ScCo2Ge2 (Pbcm)

The starting structure is that of ScFe2Si2 (Pma2), with Fe replaced by Co, and Si replaced by Ge.

VASP relaxed the atoms and the lattice in PBE, with PBE PAW potentials (Sc_sv, Co, Ge_d), a 520 eV cutoff, Gaussian smearing of 0.1 eV and 5×4×4 k-points along the computed cell's own vectors. The spins are collinear and spin–orbit coupling is left out, so no moment has an orbital part. An atom's moment is the part within a sphere round it, so the atoms' moments needn't add up to the cell's.

Computing times, on virtual CPUs of a shared server
Method | k-points | Work | Runs | Total CPU time
PBE (VASP) | 5×4×4 | 1 cell of 20 atoms, relaxed | 5 | 5.6 h
A total includes any relaxation, mostly from another method's geometry, and further runs for band edges, spin states, other properties or references, whose cells and meshes can differ.

The PBE formation energy is against the pure elements, each relaxed by the same method, and has no fitted corrections. In a test on known compounds, such values lay typically 0.05 eV per atom from measured enthalpies, and over 0.18 in one case of ten. It doesn't show whether the crystal is stable against other compounds.

The crystal is orthorhombic, Pbcm (No. 57), with a = 7.659 Å, b = 6.963 Å, c = 5.297 Å. These and the sites are of the conventional cell, and the computed one has 20 atoms.

Element | Site | Position | Spin moment in PBE (μB)
Sc | 4d | 0.2436, 0.9150, 1/4 | 0.00
Co | 4d | 0.1195, 0.5229, 1/4 | 0.00
Co | 4c | 0.3818, 1/4, 0 | 0.00
Ge | 4d | 0.5815, 0.0537, 1/4 | 0.00
Ge | 4c | 0.0545, 1/4, 0 | 0.00

Property | Method and value
Net spin moment of the 20-atom cell | PBE gives 0.00 μB
Formation energy | PBE gives −0.526 eV/atom
Volume | PBE gives 14.13 Å³ per atom

In PBE the state given has no atom with a moment of 0.1 μB or more, and no gap or one of under 0.1 eV. Its spins started with sizes of 2.5 μB on Co. The crystal was first relaxed from a start with parallel spins, and two other patterns of signs were then tried at that geometry. Both ended with much the same moments as the first. An order that wasn't tried may lie lower. The relaxation kept the symmetry of the atoms and their starting spins. Any distortions of under 0.02 Å were then averaged out. The crystal started in the space group Pma2 and ended in Pbcm.